Relaxed structures: La2ScAlO6

In La2ScAlO6, one Sc atom in 4 was replaced by Ca, Sr or Lu. All runs used one cell of 40 atoms, in which the atoms and the lattice relaxed.

La2ScAlO6 (P21/c), relaxed in r2SCAN+D3(BJ)-ATM:
{"group": "P2_1/c", "cell": {"a": 5.545, "b": 5.533, "c": 9.571, "beta": 125.14}, "sites": [["Al", "2d", 0.5, 0, 0.5], ["La", "4e", 0.2569, 0.5218, 0.2509], ["O", "4e", 0.1872, 0.5111, 0.7606], ["O", "4e", 0.2748, 0.2143, 0.5389], ["O", "4e", 0.3264, 0.7328, 0.5392], ["Sc", "2a", 0, 0, 0]]}

Ca substituting for Sc in La2ScAlO6 (P21/c), 1 in 4, spin-polarized, relaxed in r2SCAN:
{"group": "P-1", "cell": {"a": 7.905, "b": 7.906, "c": 9.631, "alpha": 66.17, "beta": 66.04, "gamma": 89.94}, "sites": [["Al", "1b", 0, 0, 0.5], ["Al", "1h", 0.5, 0.5, 0.5], ["Al", "2i", 0.2526, 0.7519, 0.9954], ["Ca", "1g", 0, 0.5, 0.5], ["La", "2i", 0.133, 0.1067, 0.7517], ["La", "2i", 0.142, 0.618, 0.7467], ["La", "2i", 0.3559, 0.888, 0.2496], ["La", "2i", 0.3652, 0.3955, 0.249], ["O", "2i", 0.0073, 0.2015, 0.5501], ["O", "2i", 0.0339, 0.7493, 0.9535], ["O", "2i", 0.1057, 0.5868, 0.2236], ["O", "2i", 0.1623, 0.1601, 0.2587], ["O", "2i", 0.2037, 0.9719, 0.0389], ["O", "2i", 0.2238, 0.945, 0.536], ["O", "2i", 0.2982, 0.564, 0.4499], ["O", "2i", 0.3021, 0.534, 0.9502], ["O", "2i", 0.3259, 0.3528, 0.7402], ["O", "2i", 0.4007, 0.9161, 0.7595], ["O", "2i", 0.4723, 0.7571, 0.0367], ["O", "2i", 0.4829, 0.2788, 0.4616], ["Sc", "1f", 0.5, 0, 0.5], ["Sc", "2i", 0.2492, 0.2515, 0.9992]]}

Ca substituting for Sc in La2ScAlO6 (P21/c), 1 in 4, spin-polarized, relaxed in PBEsol:
{"group": "P-1", "cell": {"a": 7.864, "b": 7.869, "c": 9.579, "alpha": 66.18, "beta": 66.1, "gamma": 89.96}, "sites": [["Al", "1b", 0, 0, 0.5], ["Al", "1h", 0.5, 0.5, 0.5], ["Al", "2i", 0.2527, 0.7518, 0.9955], ["Ca", "1g", 0, 0.5, 0.5], ["La", "2i", 0.1342, 0.1046, 0.7519], ["La", "2i", 0.1437, 0.6172, 0.7466], ["La", "2i", 0.3539, 0.8892, 0.2494], ["La", "2i", 0.3642, 0.3978, 0.2489], ["O", "2i", 0.0074, 0.2015, 0.5518], ["O", "2i", 0.0342, 0.7475, 0.9521], ["O", "2i", 0.1051, 0.5837, 0.2245], ["O", "2i", 0.1643, 0.1608, 0.2582], ["O", "2i", 0.2003, 0.9717, 0.0407], ["O", "2i", 0.2236, 0.9433, 0.5376], ["O", "2i", 0.2987, 0.5666, 0.4472], ["O", "2i", 0.3052, 0.5342, 0.9484], ["O", "2i", 0.3228, 0.3522, 0.7408], ["O", "2i", 0.4013, 0.9188, 0.759], ["O", "2i", 0.4719, 0.7587, 0.0383], ["O", "2i", 0.4825, 0.2793, 0.46], ["Sc", "1f", 0.5, 0, 0.5], ["Sc", "2i", 0.2491, 0.2517, 0.9991]]}

Ca substituting for Sc in La2ScAlO6 (P21/c), 1 in 4, spin-polarized, relaxed in r2SCAN+D3(BJ)-ATM:
{"group": "P-1", "cell": {"a": 7.886, "b": 7.886, "c": 9.608, "alpha": 65.99, "beta": 66.16, "gamma": 89.87}, "sites": [["Al", "1b", 0, 0, 0.5], ["Al", "1h", 0.5, 0.5, 0.5], ["Al", "2i", 0.2519, 0.7526, 0.9953], ["Ca", "1g", 0, 0.5, 0.5], ["La", "2i", 0.1052, 0.1345, 0.751], ["La", "2i", 0.1183, 0.6414, 0.7467], ["La", "2i", 0.3875, 0.8566, 0.2495], ["La", "2i", 0.3926, 0.3675, 0.2482], ["O", "2i", 0.034, 0.8012, 0.9505], ["O", "2i", 0.0635, 0.7977, 0.4504], ["O", "2i", 0.0873, 0.6053, 0.2239], ["O", "2i", 0.1472, 0.1732, 0.2599], ["O", "2i", 0.2212, 0.017, 0.5381], ["O", "2i", 0.2499, 0.5337, 0.9539], ["O", "2i", 0.2563, 0.9723, 0.0365], ["O", "2i", 0.2982, 0.4931, 0.45], ["O", "2i", 0.3397, 0.3385, 0.7412], ["O", "2i", 0.4156, 0.9009, 0.7595], ["O", "2i", 0.4455, 0.7239, 0.5356], ["O", "2i", 0.472, 0.7046, 0.0386], ["Sc", "1f", 0.5, 0, 0.5], ["Sc", "2i", 0.2485, 0.2508, 0.0008]]}

Sr substituting for Sc in La2ScAlO6 (P21/c), 1 in 4, spin-polarized, relaxed in r2SCAN:
{"group": "P-1", "cell": {"a": 7.939, "b": 7.97, "c": 9.678, "alpha": 113.66, "beta": 113.76, "gamma": 90.22}, "sites": [["Al", "1b", 0, 0, 0.5], ["Al", "1h", 0.5, 0.5, 0.5], ["Al", "2i", 0.2458, 0.7477, 0.9935], ["La", "2i", 0.1318, 0.1032, 0.246], ["La", "2i", 0.1444, 0.6024, 0.2448], ["La", "2i", 0.3548, 0.8791, 0.7472], ["La", "2i", 0.364, 0.4, 0.7535], ["O", "2i", 0.0247, 0.2224, 0.4627], ["O", "2i", 0.0252, 0.7399, 0.0341], ["O", "2i", 0.0996, 0.5855, 0.7591], ["O", "2i", 0.183, 0.1435, 0.7395], ["O", "2i", 0.1869, 0.9218, 0.438], ["O", "2i", 0.1949, 0.9648, 0.9458], ["O", "2i", 0.2746, 0.5599, 0.5347], ["O", "2i", 0.2968, 0.5271, 0.0372], ["O", "2i", 0.3357, 0.3347, 0.2566], ["O", "2i", 0.3894, 0.9176, 0.2144], ["O", "2i", 0.4643, 0.7503, 0.9503], ["O", "2i", 0.4937, 0.311, 0.5595], ["Sc", "1g", 0, 0.5, 0.5], ["Sc", "2i", 0.2521, 0.2476, 0.9982], ["Sr", "1f", 0.5, 0, 0.5]]}

Sr substituting for Sc in La2ScAlO6 (P21/c), 1 in 4, spin-polarized, relaxed in PBEsol:
{"group": "P-1", "cell": {"a": 7.9, "b": 7.927, "c": 9.619, "alpha": 113.63, "beta": 113.68, "gamma": 90.21}, "sites": [["Al", "1b", 0, 0, 0.5], ["Al", "1h", 0.5, 0.5, 0.5], ["Al", "2i", 0.2455, 0.7478, 0.9934], ["La", "2i", 0.1321, 0.1005, 0.2457], ["La", "2i", 0.1461, 0.602, 0.2449], ["La", "2i", 0.3536, 0.8795, 0.7467], ["La", "2i", 0.3634, 0.4014, 0.7543], ["O", "2i", 0.0236, 0.2219, 0.461], ["O", "2i", 0.0254, 0.7389, 0.0355], ["O", "2i", 0.099, 0.5829, 0.7586], ["O", "2i", 0.1863, 0.92, 0.4346], ["O", "2i", 0.187, 0.1443, 0.7404], ["O", "2i", 0.1922, 0.9645, 0.9435], ["O", "2i", 0.2747, 0.5602, 0.5357], ["O", "2i", 0.2997, 0.5269, 0.0386], ["O", "2i", 0.3346, 0.3332, 0.2566], ["O", "2i", 0.3899, 0.9204, 0.215], ["O", "2i", 0.4638, 0.7512, 0.9488], ["O", "2i", 0.4957, 0.3116, 0.5626], ["Sc", "1g", 0, 0.5, 0.5], ["Sc", "2i", 0.2522, 0.2472, 0.9981], ["Sr", "1f", 0.5, 0, 0.5]]}

Sr substituting for Sc in La2ScAlO6 (P21/c), 1 in 4, spin-polarized, relaxed in r2SCAN+D3(BJ)-ATM:
{"group": "P-1", "cell": {"a": 7.919, "b": 7.951, "c": 9.655, "alpha": 113.66, "beta": 113.81, "gamma": 90.17}, "sites": [["Al", "1b", 0, 0, 0.5], ["Al", "1h", 0.5, 0.5, 0.5], ["Al", "2i", 0.2459, 0.7478, 0.9935], ["La", "2i", 0.1318, 0.1038, 0.2461], ["La", "2i", 0.1441, 0.6024, 0.2447], ["La", "2i", 0.3552, 0.8787, 0.7471], ["La", "2i", 0.3644, 0.3996, 0.7536], ["O", "2i", 0.0248, 0.2226, 0.4632], ["O", "2i", 0.0252, 0.7404, 0.0339], ["O", "2i", 0.0996, 0.5862, 0.7591], ["O", "2i", 0.1823, 0.1432, 0.7392], ["O", "2i", 0.1872, 0.9219, 0.438], ["O", "2i", 0.1955, 0.9649, 0.9462], ["O", "2i", 0.2744, 0.5594, 0.5341], ["O", "2i", 0.296, 0.5269, 0.0368], ["O", "2i", 0.3365, 0.3346, 0.2567], ["O", "2i", 0.3897, 0.9173, 0.2147], ["O", "2i", 0.4646, 0.75, 0.9509], ["O", "2i", 0.4938, 0.3108, 0.5594], ["Sc", "1g", 0, 0.5, 0.5], ["Sc", "2i", 0.252, 0.2474, 0.9981], ["Sr", "1f", 0.5, 0, 0.5]]}

Lu substituting for Sc in La2ScAlO6 (P21/c), 1 in 4, relaxed in r2SCAN:
{"group": "P-1", "cell": {"a": 7.888, "b": 7.889, "c": 9.634, "alpha": 113.98, "beta": 113.9, "gamma": 90.05}, "sites": [["Al", "1b", 0, 0, 0.5], ["Al", "1h", 0.5, 0.5, 0.5], ["Al", "2i", 0.2506, 0.75, 0.9995], ["La", "2i", 0.1051, 0.1346, 0.2473], ["La", "2i", 0.1112, 0.6386, 0.2478], ["La", "2i", 0.3826, 0.8559, 0.7497], ["La", "2i", 0.3903, 0.3691, 0.753], ["Lu", "1f", 0.5, 0, 0.5], ["O", "2i", 0.0293, 0.7969, 0.0385], ["O", "2i", 0.0541, 0.7782, 0.5383], ["O", "2i", 0.088, 0.5997, 0.7603], ["O", "2i", 0.1529, 0.1644, 0.7405], ["O", "2i", 0.2106, 0.0102, 0.4562], ["O", "2i", 0.2432, 0.5293, 0.0377], ["O", "2i", 0.254, 0.9681, 0.9574], ["O", "2i", 0.2794, 0.4862, 0.539], ["O", "2i", 0.3501, 0.3318, 0.2598], ["O", "2i", 0.4141, 0.8983, 0.2321], ["O", "2i", 0.4416, 0.7107, 0.4555], ["O", "2i", 0.469, 0.7004, 0.9564], ["Sc", "1g", 0, 0.5, 0.5], ["Sc", "2i", 0.2502, 0.2495, 0.0004]]}

Lu substituting for Sc in La2ScAlO6 (P21/c), 1 in 4, relaxed in PBEsol:
{"group": "P-1", "cell": {"a": 7.853, "b": 7.855, "c": 9.582, "alpha": 113.94, "beta": 113.85, "gamma": 90.16}, "sites": [["Al", "1b", 0, 0, 0.5], ["Al", "1h", 0.5, 0.5, 0.5], ["Al", "2i", 0.2507, 0.7499, 0.9994], ["La", "2i", 0.1027, 0.136, 0.2473], ["La", "2i", 0.1095, 0.6409, 0.2477], ["La", "2i", 0.3838, 0.8534, 0.7497], ["La", "2i", 0.3927, 0.3677, 0.7531], ["Lu", "1f", 0.5, 0, 0.5], ["O", "2i", 0.0296, 0.8003, 0.0403], ["O", "2i", 0.0567, 0.7784, 0.5399], ["O", "2i", 0.0857, 0.5992, 0.7598], ["O", "2i", 0.1534, 0.1669, 0.741], ["O", "2i", 0.2101, 0.0112, 0.4542], ["O", "2i", 0.2413, 0.5295, 0.0393], ["O", "2i", 0.2557, 0.9678, 0.9559], ["O", "2i", 0.2797, 0.4852, 0.5405], ["O", "2i", 0.3496, 0.3289, 0.2594], ["O", "2i", 0.4174, 0.8988, 0.2325], ["O", "2i", 0.4385, 0.7101, 0.4532], ["O", "2i", 0.4688, 0.697, 0.9546], ["Sc", "1g", 0, 0.5, 0.5], ["Sc", "2i", 0.2501, 0.2494, 0.0005]]}

Lu substituting for Sc in La2ScAlO6 (P21/c), 1 in 4, relaxed in r2SCAN+D3(BJ)-ATM:
{"group": "P-1", "cell": {"a": 7.87, "b": 7.872, "c": 9.613, "alpha": 65.97, "beta": 66.09, "gamma": 89.99}, "sites": [["Al", "1b", 0, 0, 0.5], ["Al", "1h", 0.5, 0.5, 0.5], ["Al", "2i", 0.2494, 0.7501, 0.9994], ["La", "2i", 0.1102, 0.1306, 0.7531], ["La", "2i", 0.1177, 0.6436, 0.7497], ["La", "2i", 0.3885, 0.8619, 0.2478], ["La", "2i", 0.3943, 0.3658, 0.2472], ["Lu", "1g", 0, 0.5, 0.5], ["O", "2i", 0.031, 0.7985, 0.9566], ["O", "2i", 0.0582, 0.7891, 0.4557], ["O", "2i", 0.0864, 0.6014, 0.2321], ["O", "2i", 0.1499, 0.1678, 0.2599], ["O", "2i", 0.2206, 0.0137, 0.5388], ["O", "2i", 0.247, 0.5318, 0.9576], ["O", "2i", 0.2558, 0.9708, 0.0375], ["O", "2i", 0.2894, 0.49, 0.4562], ["O", "2i", 0.3469, 0.3362, 0.7405], ["O", "2i", 0.4115, 0.9005, 0.7603], ["O", "2i", 0.4463, 0.722, 0.5379], ["O", "2i", 0.4708, 0.7043, 0.0383], ["Sc", "1f", 0.5, 0, 0.5], ["Sc", "2i", 0.2498, 0.2505, 0.0004]]}
